Relaxed structures: Co3Ni5B4

Biaxial strain was applied to Co3Ni5B4 in the (001) plane. Positive strain is tensile. Indices refer to the conventional cell of the ordered crystal (Amm2). On the tetragonal axes of the simpler crystal in which Co and Ni aren't told apart, (001) is of the type {110}. The atoms and the rest of the lattice relaxed, so that the only stress is the imposed one.

Co3Ni5B4 (Amm2), -1% biaxial strain in the (001) plane, spin-polarized, relaxed in PBE (Quantum ESPRESSO):
{"group": "Amm2", "cell": {"a": 4.193, "b": 6.959, "c": 7.098}, "sites": [["B", "8f", 0.2666, 0.2485, 0.7508], ["Co", "2b", 0.5, 0, 0.8314], ["Co", "4e", 0.5, 0.1636, 0.5006], ["Ni", "2a", 0, 0, 0.3306], ["Ni", "2a", 0, 0, 0.6698], ["Ni", "2b", 0.5, 0, 0.1633], ["Ni", "4d", 0, 0.171, 0.0001]]}

Co3Ni5B4 (Amm2), -2% biaxial strain in the (001) plane, spin-polarized, relaxed in PBE (Quantum ESPRESSO):
{"group": "Amm2", "cell": {"a": 4.151, "b": 6.889, "c": 7.162}, "sites": [["B", "8f", 0.2657, 0.2485, 0.7509], ["Co", "2b", 0.5, 0, 0.8325], ["Co", "4e", 0.5, 0.1637, 0.5008], ["Ni", "2a", 0, 0, 0.3317], ["Ni", "2a", 0, 0, 0.6684], ["Ni", "2b", 0.5, 0, 0.1623], ["Ni", "4d", 0, 0.1706, 0.9999]]}

Co3Ni5B4 (Amm2), -3% biaxial strain in the (001) plane, spin-polarized, relaxed in PBE (Quantum ESPRESSO):
{"group": "Amm2", "cell": {"a": 4.108, "b": 6.818, "c": 7.231}, "sites": [["B", "8f", 0.2641, 0.2486, 0.751], ["Co", "2b", 0.5, 0, 0.8336], ["Co", "4e", 0.5, 0.1639, 0.501], ["Ni", "2a", 0, 0, 0.3328], ["Ni", "2a", 0, 0, 0.6668], ["Ni", "2b", 0.5, 0, 0.1613], ["Ni", "4d", 0, 0.1703, 0.9998]]}

Co3Ni5B4 (Amm2), -3% biaxial strain in the (001) plane, other dimensions held, spin-polarized, relaxed in PBE (Quantum ESPRESSO) (doubtful):
{"group": "Amm2", "cell": {"a": 4.108, "b": 6.818, "c": 7.038}, "sites": [["B", "8f", 0.2653, 0.2485, 0.7509], ["Co", "2b", 0.5, 0, 0.833], ["Co", "4e", 0.5, 0.1632, 0.5005], ["Ni", "2a", 0, 0, 0.3321], ["Ni", "2a", 0, 0, 0.6682], ["Ni", "2b", 0.5, 0, 0.1621], ["Ni", "4d", 0, 0.1701, 0]]}
